Relaxed structures: Y5ZrN6

Films of Y5ZrN6 with (010) faces were cut to different thicknesses. Each has the bulk's composition, and bare surfaces. Indices refer to the conventional cell of the ordered crystal (C2/m). On the cubic axes of the simpler crystal in which Y and Zr aren't told apart, (010) is of the type {110}. The in-plane lattice was held at the bulk's, and all atoms relaxed.

Y5ZrN6 (C2/m), relaxed in PBEsol:
{"group": "C2/m", "cell": {"a": 5.871, "b": 10.168, "c": 5.868, "beta": 109.5}, "sites": [["N", "4i", 0.2392, 0.5, 0.2578], ["N", "8j", 0.2406, 0.3401, 0.7418], ["Y", "2a", 0, 0, 0], ["Y", "4g", 0, 0.3338, 0], ["Y", "4h", 0, 0.1666, 0.5], ["Zr", "2d", 0, 0.5, 0.5]]}

The (010) surface of Y5ZrN6 (C2/m), 5.1 Å film, relaxed in r2SCAN:
12
Lattice="5.915 -0.0001 0 -1.9752 5.5786 0 0 0 16.3874" pbc="T T F"
Y 0 0 6.542
Y 1.97 2.789 6.542
N 3.892 1.324 6.681
N 0.047 4.255 6.681
Zr 2.958 0 8.194
N 1.025 1.366 8.194
Y -0.988 2.789 8.194
N 2.915 4.212 8.194
N 3.892 1.324 9.706
N 0.047 4.255 9.706
Y 0 0 9.846
Y 1.97 2.789 9.846

The (010) surface of Y5ZrN6 (C2/m), 5.1 Å film, relaxed in PBEsol:
12
Lattice="5.8682 0 0 -1.9594 5.5341 0 0 0 16.3874" pbc="T T F"
Y 0 0 6.556
Y 1.954 2.767 6.556
N 3.863 1.315 6.686
N 0.046 4.22 6.686
Zr 2.934 0 8.194
N 1.018 1.355 8.194
Y -0.98 2.767 8.194
N 2.891 4.179 8.194
N 3.863 1.315 9.702
N 0.046 4.22 9.702
Y 0 0 9.831
Y 1.954 2.767 9.831

The (010) surface of Y5ZrN6 (C2/m), 10.2 Å film, relaxed in r2SCAN:
24
Lattice="5.915 -0.0001 0 -1.9752 5.5786 0 0 0 21.4715" pbc="T T F"
Y 0 0 6.524
Y 1.97 2.789 6.529
N 3.894 1.328 6.752
N 0.046 4.251 6.752
Zr 2.958 0 8.041
N 1.035 1.355 8.007
N 2.904 4.223 8.007
Y -0.988 2.789 8.135
Y 0 0 9.922
N 3.934 1.377 9.932
Y 1.97 2.789 9.937
N 0.006 4.202 9.932
Y 2.958 0 11.534
N 0.993 1.412 11.54
Y -0.988 2.789 11.55
N 2.947 4.166 11.54
Y 0 0 13.337
Zr 1.97 2.789 13.431
N 3.892 1.434 13.465
N 0.048 4.144 13.465
N 1.033 1.462 14.72
N 2.907 4.117 14.72
Y 2.958 0 14.943
Y -0.988 2.789 14.947

The (010) surface of Y5ZrN6 (C2/m), 10.2 Å film, relaxed in PBEsol:
24
Lattice="5.8682 0 0 -1.9594 5.5341 0 0 0 21.4715" pbc="T T F"
Y 0 0 6.571
Y 1.954 2.767 6.575
N 3.864 1.318 6.766
N 0.044 4.216 6.766
N 1.027 1.344 8.041
N 2.881 4.19 8.041
Zr 2.934 0 8.084
Y -0.98 2.767 8.159
Y 0 0 9.929
N 3.9 1.362 9.926
Y 1.954 2.767 9.939
N 0.009 4.173 9.926
Y 2.934 0 11.532
N 0.989 1.405 11.546
Y -0.98 2.767 11.542
N 2.92 4.129 11.546
Y 0 0 13.312
N 3.861 1.423 13.43
Zr 1.954 2.767 13.387
N 0.048 4.112 13.43
N 1.024 1.449 14.705
N 2.885 4.085 14.705
Y 2.934 0 14.897
Y -0.98 2.767 14.9

The (010) surface of Y5ZrN6 (C2/m), 15.3 Å film, relaxed in r2SCAN:
36
Lattice="5.915 -0.0001 0 -1.9752 5.5786 0 0 0 26.5555" pbc="T T F"
Y 0 0 6.515
Y 1.97 2.789 6.517
N 3.892 1.325 6.706
N 0.048 4.253 6.706
Zr 2.958 0 8.033
N 1.035 1.356 8.008
N 2.905 4.223 8.008
Y -0.988 2.789 8.118
Y 0 0 9.895
N 3.931 1.364 9.853
Y 1.97 2.789 9.898
N 0.009 4.215 9.853
Y 2.958 0 11.555
N 1.01 1.437 11.608
Y -0.988 2.789 11.568
N 2.93 4.141 11.608
Y 0 0 13.278
N 3.86 1.461 13.278
Zr 1.97 2.789 13.278
N 0.08 4.117 13.278
N 1.01 1.437 14.947
N 2.93 4.141 14.947
Y 2.958 0 15.001
Y -0.988 2.789 14.988
Y 0 0 16.66
N 3.931 1.364 16.702
Y 1.97 2.789 16.658
N 0.009 4.215 16.702
Y -0.988 2.789 18.437
Zr 2.958 0 18.522
N 1.035 1.356 18.547
N 2.905 4.223 18.547
N 3.892 1.325 19.85
N 0.048 4.253 19.85
Y 0 0 20.04
Y 1.97 2.789 20.038

The (010) surface of Y5ZrN6 (C2/m), 15.3 Å film, relaxed in PBEsol:
36
Lattice="5.8682 0 0 -1.9594 5.5341 0 0 0 26.5555" pbc="T T F"
Y 0 0 6.586
Y 1.954 2.767 6.587
N 3.863 1.315 6.74
N 0.046 4.219 6.74
Zr 2.934 0 8.099
N 1.027 1.345 8.063
N 2.882 4.189 8.063
Y -0.98 2.767 8.163
Y 0 0 9.928
N 3.895 1.349 9.872
Y 1.954 2.767 9.927
N 0.014 4.185 9.872
Y 2.934 0 11.574
N 1.003 1.426 11.624
Y -0.98 2.767 11.583
N 2.906 4.108 11.624
Y 0 0 13.278
N 3.834 1.447 13.278
Zr 1.954 2.767 13.278
N 0.074 4.087 13.278
N 1.003 1.426 14.932
N 2.906 4.108 14.932
Y 2.934 0 14.982
Y -0.98 2.767 14.972
Y 0 0 16.627
Y 1.954 2.767 16.629
N 3.895 1.349 16.683
N 0.014 4.185 16.683
Y -0.98 2.767 18.393
Zr 2.934 0 18.457
N 1.027 1.345 18.492
N 2.882 4.189 18.492
N 3.863 1.315 19.815
N 0.046 4.219 19.815
Y 0 0 19.97
Y 1.954 2.767 19.968
